Relaxed structures: CsAuF6

Films of CsAuF6 with (11-20) faces were cut to different thicknesses. Each has the bulk's composition, and bare surfaces. Indices refer to the conventional cell of the ordered crystal (R-3m). The in-plane lattice was held at the bulk's, and all atoms relaxed.

CsAuF6 (R-3m), relaxed in HSE06 (our DFT code):
{"group": "R-3m", "cell": {"a": 8.18, "c": 8.182}, "sites": [["Au", "3b", 0, 0, 0.5], ["Cs", "3a", 0, 0, 0], ["F", "18h", 0.1079, 0.2158, 0.6368]]}

CsAuF6 (R-3m), relaxed in PBEsol (our DFT code):
{"group": "R-3m", "cell": {"a": 8.071, "c": 7.983}, "sites": [["Au", "3b", 0, 0, 0.5], ["Cs", "3a", 0, 0, 0], ["F", "18h", 0.1101, 0.2202, 0.6421]]}

CsAuF6 (R-3m), relaxed in r2SCAN (our DFT code):
{"group": "R-3m", "cell": {"a": 8.031, "c": 7.977}, "sites": [["Au", "3b", 0, 0, 0.5], ["Cs", "3a", 0, 0, 0], ["F", "18h", 0.1108, 0.2215, 0.6416]]}

CsAuF6 (R-3m), relaxed in r2SCAN+rVV10 (our DFT code):
{"group": "R-3m", "cell": {"a": 7.909, "c": 7.827}, "sites": [["Au", "3b", 0, 0, 0.5], ["Cs", "3a", 0, 0, 0], ["F", "18h", 0.1085, 0.5543, 0.3107]]}

CsAuF6 (R-3m), relaxed in PBEsol+D3 (SIESTA):
{"group": "R-3m", "cell": {"a": 7.858, "c": 7.776}, "sites": [["Au", "3b", 0, 0, 0.5], ["Cs", "3a", 0, 0, 0], ["F", "18h", 0.1051, 0.5526, 0.3148]]}

The (11-20) surface of CsAuF6 (R-3m), 4.0 Å film, relaxed in HSE06 (our DFT code):
8
Lattice="5.4563 0.0274 0 -1.3953 7.0836 0 0 0 15.6653" pbc="T T F"
F 3.834 0.809 6.515
F 0.227 6.302 6.515
Au 2.728 0.014 7.833
F 1.708 1.616 7.833
Cs -0.698 3.542 7.833
F 2.353 5.495 7.833
F 3.834 0.809 9.151
F 0.227 6.302 9.151

The (11-20) surface of CsAuF6 (R-3m), 4.0 Å film, relaxed in PBEsol (our DFT code):
8
Lattice="5.3658 0 0 -1.4071 6.932 0 0 0 15.6653" pbc="T T F"
F 3.836 0.75 6.505
F 0.122 6.182 6.505
Au 2.683 0 7.833
F 1.745 1.671 7.833
Cs -0.704 3.466 7.833
F 2.214 5.261 7.833
F 3.836 0.75 9.161
F 0.122 6.182 9.161

The (11-20) surface of CsAuF6 (R-3m), 4.0 Å film, relaxed in r2SCAN (our DFT code):
8
Lattice="5.3448 0.0098 0 -1.3889 6.9173 0 0 0 15.6653" pbc="T T F"
F 3.857 0.701 6.506
F 0.099 6.226 6.506
Au 2.672 0.005 7.833
F 1.798 1.709 7.833
Cs -0.694 3.459 7.833
F 2.157 5.218 7.833
F 3.857 0.701 9.159
F 0.099 6.226 9.159

The (11-20) surface of CsAuF6 (R-3m), 4.0 Å film, relaxed in r2SCAN+rVV10 (our DFT code):
8
Lattice="5.258 0.0007 0 -1.3779 6.7937 0 0 0 15.6653" pbc="T T F"
F 3.832 0.658 6.505
F 0.048 6.136 6.505
Au 2.629 0 7.833
F 1.801 1.725 7.833
Cs -0.689 3.397 7.833
F 2.079 5.069 7.833
F 3.832 0.658 9.16
F 0.048 6.136 9.16

The (11-20) surface of CsAuF6 (R-3m), 4.0 Å film, relaxed in PBEsol+D3 (SIESTA):
8
Lattice="5.2252 -0.0003 0 -1.3705 6.7501 0 0 0 15.6653" pbc="T T F"
F 3.85 0.644 6.493
F 0.005 6.106 6.493
Au 2.613 0 7.833
F 1.824 1.771 7.833
Cs -0.685 3.375 7.833
F 2.031 4.979 7.833
F 3.85 0.644 9.173
F 0.005 6.106 9.173

The (11-20) surface of CsAuF6 (R-3m), 8.1 Å film, relaxed in HSE06 (our DFT code):
16
Lattice="5.4563 0.0274 0 -1.3953 7.0836 0 0 0 19.7006" pbc="T T F"
F 3.909 0.679 6.45
F 0.152 6.432 6.45
Au 2.728 0.014 7.762
F 1.872 1.707 7.761
F 2.189 5.404 7.761
Cs -0.698 3.542 7.943
F 3.918 0.674 9.095
F 0.143 6.437 9.095
F 0.841 2.895 10.605
F 3.22 4.216 10.605
Cs 0 0 11.758
F 2.886 1.862 11.94
Au 2.03 3.556 11.939
F 1.175 5.249 11.94
F 0.85 2.89 13.251
F 3.211 4.221 13.251

The (11-20) surface of CsAuF6 (R-3m), 8.1 Å film, relaxed in PBEsol (our DFT code):
16
Lattice="5.3658 0 0 -1.4071 6.932 0 0 0 19.7006" pbc="T T F"
F 3.883 0.66 6.474
F 0.076 6.272 6.474
Au 2.683 0 7.796
F 1.85 1.723 7.794
F 2.109 5.209 7.794
Cs -0.704 3.466 7.955
F 3.891 0.655 9.138
F 0.068 6.277 9.138
F 0.771 2.811 10.563
F 3.187 4.121 10.563
Cs 0 0 11.745
F 2.813 1.743 11.907
Au 1.979 3.466 11.905
F 1.146 5.189 11.907
F 0.78 2.806 13.227
F 3.179 4.126 13.227

The (11-20) surface of CsAuF6 (R-3m), 8.1 Å film, relaxed in r2SCAN (our DFT code):
16
Lattice="5.3448 0.0098 0 -1.3889 6.9173 0 0 0 19.7006" pbc="T T F"
F 3.883 0.64 6.509
F 0.073 6.287 6.509
Au 2.672 0.005 7.832
F 1.861 1.736 7.83
F 2.095 5.191 7.83
Cs -0.694 3.459 7.911
F 3.889 0.639 9.172
F 0.066 6.288 9.172
F 0.761 2.83 10.529
F 3.195 4.097 10.529
Cs 0 0 11.79
F 2.79 1.732 11.871
Au 1.978 3.464 11.869
F 1.166 5.195 11.871
F 0.768 2.828 13.191
F 3.188 4.099 13.191

The (11-20) surface of CsAuF6 (R-3m), 8.1 Å film, relaxed in r2SCAN+rVV10 (our DFT code):
16
Lattice="5.258 0.0007 0 -1.3779 6.7937 0 0 0 19.7006" pbc="T T F"
F 3.846 0.617 6.549
F 0.034 6.177 6.549
Au 2.629 0 7.874
F 1.835 1.738 7.871
Cs -0.689 3.397 7.898
F 2.045 5.056 7.871
F 3.852 0.62 9.212
F 0.028 6.175 9.212
F 0.717 2.778 10.489
F 3.163 4.016 10.489
Cs 0 0 11.803
F 2.734 1.659 11.829
Au 1.94 3.397 11.827
F 1.146 5.135 11.829
F 0.723 2.781 13.151
F 3.157 4.014 13.151

The (11-20) surface of CsAuF6 (R-3m), 8.1 Å film, relaxed in PBEsol+D3 (SIESTA):
16
Lattice="5.2252 -0.0003 0 -1.3705 6.7501 0 0 0 19.7006" pbc="T T F"
F 3.857 0.611 6.57
F -0.002 6.139 6.57
Au 2.613 0 7.91
F 1.84 1.775 7.908
Cs -0.685 3.375 7.876
F 2.015 4.975 7.908
F 3.863 0.626 9.254
F -0.008 6.124 9.254
F 0.677 2.749 10.447
F 3.177 4.001 10.447
Cs 0 0 11.825
F 2.7 1.6 11.793
Au 1.927 3.375 11.791
F 1.155 5.15 11.793
F 0.683 2.764 13.131
F 3.172 3.986 13.131

The (11-20) surface of CsAuF6 (R-3m), 12.1 Å film, relaxed in HSE06 (our DFT code):
24
Lattice="5.4563 0.0274 0 -1.3953 7.0836 0 0 0 23.7359" pbc="T T F"
F 3.909 0.68 6.454
F 0.152 6.431 6.454
Au 2.728 0.014 7.769
F 1.875 1.709 7.765
F 2.186 5.402 7.765
Cs -0.698 3.542 7.863
F 3.919 0.674 9.099
F 0.142 6.437 9.099
F 0.814 2.957 10.545
F 3.247 4.154 10.545
Cs 0 0 11.868
F 2.811 1.829 11.868
Au 2.03 3.556 11.868
F 1.25 5.282 11.868
F 0.814 2.957 13.191
F 3.247 4.154 13.191
F 3.919 0.674 14.637
F 0.142 6.437 14.637
Cs -0.698 3.542 15.873
Au 2.728 0.014 15.967
F 1.875 1.709 15.971
F 2.186 5.402 15.971
F 3.909 0.68 17.281
F 0.152 6.431 17.281

The (11-20) surface of CsAuF6 (R-3m), 12.1 Å film, relaxed in PBEsol (our DFT code):
24
Lattice="5.3658 0 0 -1.4071 6.932 0 0 0 23.7359" pbc="T T F"
F 3.882 0.661 6.493
F 0.076 6.271 6.493
Au 2.683 0 7.817
F 1.85 1.724 7.813
F 2.109 5.209 7.813
Cs -0.704 3.466 7.905
F 3.891 0.656 9.156
F 0.068 6.276 9.156
F 0.751 2.859 10.536
F 3.208 4.073 10.536
Cs 0 0 11.868
F 2.759 1.721 11.868
Au 1.979 3.466 11.868
F 1.2 5.211 11.868
F 0.751 2.859 13.2
F 3.208 4.073 13.2
F 3.891 0.656 14.58
F 0.068 6.276 14.58
Cs -0.704 3.466 15.831
Au 2.683 0 15.919
F 1.85 1.724 15.923
F 2.109 5.209 15.923
F 3.882 0.661 17.243
F 0.076 6.271 17.243

The (11-20) surface of CsAuF6 (R-3m), 12.1 Å film, relaxed in r2SCAN (our DFT code):
24
Lattice="5.3448 0.0098 0 -1.3889 6.9173 0 0 0 23.7359" pbc="T T F"
F 3.882 0.642 6.534
F 0.074 6.285 6.534
Au 2.672 0.005 7.858
F 1.86 1.736 7.856
Cs -0.694 3.459 7.895
F 2.096 5.191 7.856
F 3.889 0.641 9.196
F 0.067 6.286 9.196
F 0.748 2.869 10.534
F 3.208 4.058 10.534
Cs 0 0 11.868
F 2.752 1.718 11.868
Au 1.978 3.464 11.868
F 1.204 5.209 11.868
F 0.748 2.869 13.202
F 3.208 4.058 13.202
F 3.889 0.641 14.54
F 0.067 6.286 14.54
Cs -0.694 3.459 15.841
Au 2.672 0.005 15.878
F 1.86 1.736 15.88
F 2.096 5.191 15.88
F 3.882 0.642 17.202
F 0.074 6.285 17.202

The (11-20) surface of CsAuF6 (R-3m), 12.1 Å film, relaxed in r2SCAN+rVV10 (our DFT code):
24
Lattice="5.258 0.0007 0 -1.3779 6.7937 0 0 0 23.7359" pbc="T T F"
F 3.845 0.62 6.593
F 0.035 6.175 6.593
Au 2.629 0 7.919
F 1.833 1.737 7.917
Cs -0.689 3.397 7.924
F 2.047 5.057 7.917
F 3.85 0.623 9.255
F 0.03 6.171 9.255
F 0.709 2.809 10.534
F 3.171 3.986 10.534
Cs 0 0 11.868
F 2.71 1.652 11.868
Au 1.94 3.397 11.868
F 1.171 5.143 11.868
F 0.709 2.809 13.202
F 3.171 3.986 13.202
F 3.85 0.623 14.481
F 0.03 6.171 14.481
Au 2.629 0 15.817
F 1.833 1.737 15.819
Cs -0.689 3.397 15.812
F 2.047 5.057 15.819
F 3.845 0.62 17.143
F 0.035 6.175 17.143

The (11-20) surface of CsAuF6 (R-3m), 12.1 Å film, relaxed in PBEsol+D3 (SIESTA):
24
Lattice="5.2252 -0.0003 0 -1.3705 6.7501 0 0 0 23.7359" pbc="T T F"
F 3.854 0.62 6.617
F 0.001 6.129 6.617
Cs -0.685 3.375 7.93
Au 2.613 0 7.957
F 1.831 1.771 7.957
F 2.024 4.979 7.957
F 3.857 0.635 9.301
F -0.002 6.115 9.301
F 0.677 2.772 10.522
F 3.178 3.977 10.522
Cs 0 0 11.868
F 2.69 1.599 11.868
Au 1.927 3.375 11.868
F 1.165 5.151 11.868
F 0.677 2.772 13.214
F 3.178 3.977 13.214
F 3.857 0.635 14.435
F -0.002 6.115 14.435
Au 2.613 0 15.779
F 1.831 1.771 15.779
Cs -0.685 3.375 15.806
F 2.024 4.979 15.779
F 3.854 0.62 17.119
F 0.001 6.129 17.119

The (11-20) surface of CsAuF6 (R-3m), 16.1 Å film, relaxed in HSE06 (our DFT code):
32
Lattice="5.4563 0.0274 0 -1.3953 7.0836 0 0 0 27.7712" pbc="T T F"
F 3.908 0.684 6.446
F 0.153 6.427 6.446
Au 2.728 0.014 7.759
F 1.869 1.706 7.757
F 2.192 5.405 7.757
Cs -0.698 3.542 7.87
F 3.917 0.679 9.089
F 0.144 6.432 9.089
F 0.81 2.963 10.55
F 3.251 4.148 10.55
Cs 0 0 11.812
F 2.8 1.824 11.875
Au 2.03 3.556 11.876
F 1.261 5.287 11.875
F 0.81 2.964 13.197
F 3.251 4.147 13.197
F 3.949 0.605 14.574
F 0.112 6.506 14.574
Au 2.728 0.014 15.895
F 1.958 1.745 15.897
F 2.103 5.366 15.897
Cs -0.698 3.542 15.959
F 3.948 0.606 17.221
F 0.113 6.505 17.221
F 0.842 2.891 18.682
F 3.219 4.22 18.682
Cs 0 0 19.901
F 2.89 1.864 20.015
Au 2.03 3.556 20.012
F 1.171 5.247 20.015
F 0.851 2.885 21.325
F 3.21 4.226 21.325

The (11-20) surface of CsAuF6 (R-3m), 16.1 Å film, relaxed in PBEsol (our DFT code):
32
Lattice="5.3658 0 0 -1.4071 6.932 0 0 0 27.7712" pbc="T T F"
F 3.882 0.662 6.491
F 0.077 6.27 6.491
Au 2.683 0 7.814
F 1.847 1.722 7.811
F 2.111 5.21 7.811
Cs -0.704 3.466 7.919
F 3.89 0.658 9.153
F 0.069 6.274 9.153
F 0.749 2.863 10.552
F 3.21 4.069 10.552
Cs 0 0 11.834
F 2.753 1.718 11.886
Au 1.979 3.466 11.887
F 1.206 5.214 11.886
F 0.748 2.863 13.217
F 3.21 4.069 13.217
F 3.914 0.603 14.554
F 0.045 6.329 14.554
Au 2.683 0 15.884
F 1.909 1.748 15.886
Cs -0.704 3.466 15.937
F 2.049 5.184 15.886
F 3.913 0.603 17.219
F 0.045 6.329 17.219
F 0.772 2.808 18.618
F 3.186 4.124 18.618
Cs 0 0 19.852
F 2.815 1.744 19.96
Au 1.979 3.466 19.957
F 1.144 5.188 19.96
F 0.781 2.804 21.281
F 3.178 4.128 21.281

The (11-20) surface of CsAuF6 (R-3m), 16.1 Å film, relaxed in r2SCAN (our DFT code):
32
Lattice="5.3448 0.0098 0 -1.3889 6.9173 0 0 0 27.7712" pbc="T T F"
F 3.882 0.643 6.537
F 0.074 6.284 6.537
Au 2.672 0.005 7.861
F 1.859 1.735 7.859
Cs -0.694 3.459 7.911
F 2.097 5.192 7.859
F 3.889 0.641 9.199
F 0.067 6.286 9.199
F 0.748 2.869 10.552
F 3.208 4.058 10.552
Cs 0 0 11.858
F 2.752 1.718 11.887
Au 1.978 3.464 11.887
F 1.204 5.209 11.887
F 0.748 2.868 13.22
F 3.208 4.059 13.22
F 3.903 0.6 14.551
F 0.053 6.327 14.551
Au 2.672 0.005 15.884
F 1.898 1.751 15.884
Cs -0.694 3.459 15.913
F 2.058 5.177 15.884
F 3.903 0.6 17.22
F 0.053 6.327 17.22
F 0.762 2.827 18.572
F 3.194 4.1 18.572
Cs 0 0 19.86
F 2.792 1.733 19.912
Au 1.978 3.464 19.91
F 1.164 5.194 19.912
F 0.769 2.826 21.234
F 3.187 4.101 21.234

The (11-20) surface of CsAuF6 (R-3m), 16.1 Å film, relaxed in r2SCAN+rVV10 (our DFT code):
32
Lattice="5.258 0.0007 0 -1.3779 6.7937 0 0 0 27.7712" pbc="T T F"
F 3.845 0.619 6.631
F 0.035 6.175 6.631
Au 2.629 0 7.956
F 1.834 1.737 7.955
Cs -0.689 3.397 7.968
F 2.047 5.057 7.955
F 3.85 0.623 9.293
F 0.03 6.171 9.293
F 0.71 2.805 10.576
F 3.17 3.989 10.576
Cs 0 0 11.901
F 2.713 1.653 11.912
Au 1.94 3.397 11.911
F 1.167 5.142 11.912
F 0.711 2.805 13.244
F 3.169 3.989 13.244
F 3.858 0.593 14.527
F 0.022 6.202 14.527
Au 2.629 0 15.86
F 1.856 1.745 15.859
Cs -0.689 3.397 15.87
F 2.024 5.049 15.859
F 3.859 0.592 17.195
F 0.021 6.202 17.195
F 0.719 2.775 18.478
F 3.161 4.02 18.478
Cs 0 0 19.803
F 2.735 1.66 19.816
Au 1.94 3.397 19.815
F 1.145 5.134 19.816
F 0.724 2.778 21.14
F 3.156 4.016 21.14

The (11-20) surface of CsAuF6 (R-3m), 16.1 Å film, relaxed in PBEsol+D3 (SIESTA):
32
Lattice="5.2252 -0.0003 0 -1.3705 6.7501 0 0 0 27.7712" pbc="T T F"
F 3.856 0.615 6.673
F -0.001 6.135 6.673
Au 2.613 0 8.013
F 1.838 1.774 8.013
Cs -0.685 3.375 7.984
F 2.017 4.976 8.013
F 3.859 0.629 9.357
F -0.005 6.121 9.357
F 0.678 2.766 10.572
F 3.177 3.984 10.572
Cs 0 0 11.924
F 2.697 1.601 11.919
Au 1.927 3.375 11.917
F 1.158 5.149 11.919
F 0.68 2.767 13.262
F 3.175 3.982 13.262
F 3.86 0.607 14.509
F -0.005 6.142 14.509
Cs -0.685 3.375 15.847
Au 2.613 0 15.854
F 1.843 1.774 15.852
F 2.012 4.976 15.852
F 3.862 0.609 17.199
F -0.007 6.141 17.199
F 0.681 2.746 18.414
F 3.174 4.004 18.414
Cs 0 0 19.787
F 2.702 1.601 19.759
Au 1.927 3.375 19.758
F 1.152 5.149 19.759
F 0.684 2.76 21.098
F 3.171 3.99 21.098
